Computed properties of NaSrSb (P-62m)

NaSrSb was modelled from NaSrAs (P-62m) by replacing As by Sb.

The geometry is from PBEsol (VASP, 450 eV cutoff) under symmetry constraints. Single-point runs followed with the hybrid HSE06@PBE (GPAW). Values from the machine-learned potential PET-MAD-S 1.6 follow a separate relaxation.

Computing times, on virtual CPUs of a shared Intel Xeon server
Method | k-points | One run
PBEsol (VASP) | 4×4×6 | not given
r2SCAN (VASP) | 4×4×6 | not given
HSE06@PBE (GPAW) | 2×2×3 | 1.7 min on 2 CPUs
PET-MAD-S 1.6 | n/a | under 1 s on 1 CPU
One run is the wall time to compute the 9-atom cell from scratch, at fixed geometry with those k-points, plus any analysis of its bands, orbitals and charges, which differs between methods.

Property | Method and value
Band gap (eV) | PBEsol gives 0.94, HSE06@PBE gives 1.67
Formation energy (eV/atom) | PBEsol gives −0.840, PET-MAD-S 1.6 gives −1.047
Volume per atom (Å³) | PBEsol gives 31.06, PET-MAD-S 1.6 gives 31.70
Bulk modulus (GPa) | PBEsol gives 31, PET-MAD-S 1.6 gives 30

In PBEsol the gap is direct; the valence edge is mainly Sb p; the conduction edge is mainly Sr d and Sb s.

The measured lattice constant a is 8.2183 Å at 200 K (Wang et al., 2023; one of 2 reports), while PBEsol gives 8.176 Å. The measured lattice constant c is 4.8475 Å at 200 K (Wang et al., 2023; one of 2 reports), while PBEsol gives 4.829 Å. The measured volume per atom is 31.5 Å³ at 200 K (Wang et al., 2023), while PBEsol gives 31.06 Å³.

At 0 K, PBEsol finds no imaginary vibration at the zone centre.

The crystal is hexagonal (P-62m). Its primitive cell in POSCAR format:
NaSrSb
1.0
8.176 0 0
-4.088 7.0806 0
0 0 4.8291
Na Sb Sr
3 3 3
Direct
0.2413 0 0
0.7587 0.7587 0
0 0.2413 0
0.6667 0.3333 0
0 0 0.5
0.3333 0.6667 0
0 0.5818 0.5
0.5818 0 0.5
0.4182 0.4182 0.5